Relaxed structures: Mg3HgTe4

In Mg3HgTe4, every Hg atom was replaced by Be, Zn or Cd. Each began in the structure of Mg3HgTe4, and the atoms and the lattice relaxed within its symmetry.

Mg3HgTe4 (P-43m), relaxed in BLYP (VASP):
{"group": "P-43m", "cell": {"a": 6.654}, "sites": [["Hg", "1b", 0.5, 0.5, 0.5], ["Mg", "3d", 0, 0, 0.5], ["Te", "4e", 0.2432, 0.2432, 0.2432]]}

Mg3HgTe4 (P-43m), relaxed in TM (VASP):
{"group": "P-43m", "cell": {"a": 6.447}, "sites": [["Hg", "1b", 0.5, 0.5, 0.5], ["Mg", "3d", 0, 0, 0.5], ["Te", "4e", 0.2462, 0.2462, 0.2462]]}

Mg3HgTe4 (P-43m), relaxed in optB88-vdW (SIESTA):
{"group": "P-43m", "cell": {"a": 6.54}, "sites": [["Hg", "1b", 0.5, 0.5, 0.5], ["Mg", "3d", 0, 0, 0.5], ["Te", "4e", 0.2457, 0.2457, 0.2457]]}

Mg3BeTe4 (P-43m), relaxed in HSE06 (our DFT code):
{"group": "P-43m", "cell": {"a": 6.255}, "sites": [["Be", "1b", 0.5, 0.5, 0.5], ["Mg", "3d", 0, 0, 0.5], ["Te", "4e", 0.27, 0.27, 0.27]]}

Mg3BeTe4 (P-43m), relaxed in BLYP (VASP):
{"group": "P-43m", "cell": {"a": 6.385}, "sites": [["Be", "1b", 0.5, 0.5, 0.5], ["Mg", "3d", 0, 0, 0.5], ["Te", "4e", 0.2688, 0.2688, 0.2688]]}

Mg3BeTe4 (P-43m), relaxed in TM (VASP):
{"group": "P-43m", "cell": {"a": 6.22}, "sites": [["Be", "1b", 0.5, 0.5, 0.5], ["Mg", "3d", 0, 0, 0.5], ["Te", "4e", 0.2702, 0.2702, 0.2702]]}

Mg3BeTe4 (P-43m), relaxed in r2SCANh (VASP):
{"group": "P-43m", "cell": {"a": 6.252}, "sites": [["Be", "1b", 0.5, 0.5, 0.5], ["Mg", "3d", 0, 0, 0.5], ["Te", "4e", 0.269, 0.269, 0.269]]}

Mg3ZnTe4 (P-43m), relaxed in HSE06 (our DFT code):
{"group": "P-43m", "cell": {"a": 6.386}, "sites": [["Mg", "3d", 0, 0, 0.5], ["Te", "4e", 0.2571, 0.2571, 0.2571], ["Zn", "1b", 0.5, 0.5, 0.5]]}

Mg3ZnTe4 (P-43m), relaxed in BLYP (VASP):
{"group": "P-43m", "cell": {"a": 6.527}, "sites": [["Mg", "3d", 0, 0, 0.5], ["Te", "4e", 0.2553, 0.2553, 0.2553], ["Zn", "1b", 0.5, 0.5, 0.5]]}

Mg3ZnTe4 (P-43m), relaxed in TM (VASP):
{"group": "P-43m", "cell": {"a": 6.336}, "sites": [["Mg", "3d", 0, 0, 0.5], ["Te", "4e", 0.2582, 0.2582, 0.2582], ["Zn", "1b", 0.5, 0.5, 0.5]]}

Mg3ZnTe4 (P-43m), relaxed in r2SCANh (VASP):
{"group": "P-43m", "cell": {"a": 6.368}, "sites": [["Mg", "3d", 0, 0, 0.5], ["Te", "4e", 0.2575, 0.2575, 0.2575], ["Zn", "1b", 0.5, 0.5, 0.5]]}

Mg3CdTe4 (P-43m), relaxed in HSE06 (our DFT code):
{"group": "P-43m", "cell": {"a": 6.488}, "sites": [["Cd", "1b", 0.5, 0.5, 0.5], ["Mg", "3d", 0, 0, 0.5], ["Te", "4e", 0.2471, 0.2471, 0.2471]]}

Mg3CdTe4 (P-43m), relaxed in BLYP (VASP):
{"group": "P-43m", "cell": {"a": 6.636}, "sites": [["Cd", "1b", 0.5, 0.5, 0.5], ["Mg", "3d", 0, 0, 0.5], ["Te", "4e", 0.2453, 0.2453, 0.2453]]}

Mg3CdTe4 (P-43m), relaxed in TM (VASP):
{"group": "P-43m", "cell": {"a": 6.442}, "sites": [["Cd", "1b", 0.5, 0.5, 0.5], ["Mg", "3d", 0, 0, 0.5], ["Te", "4e", 0.2471, 0.2471, 0.2471]]}

Mg3CdTe4 (P-43m), relaxed in r2SCANh (VASP):
{"group": "P-43m", "cell": {"a": 6.472}, "sites": [["Cd", "1b", 0.5, 0.5, 0.5], ["Mg", "3d", 0, 0, 0.5], ["Te", "4e", 0.2468, 0.2468, 0.2468]]}

Mg3CdTe4 (P-43m), relaxed in optB88-vdW (SIESTA):
{"group": "P-43m", "cell": {"a": 6.533}, "sites": [["Cd", "1b", 0.5, 0.5, 0.5], ["Mg", "3d", 0, 0, 0.5], ["Te", "4e", 0.2466, 0.2466, 0.2466]]}
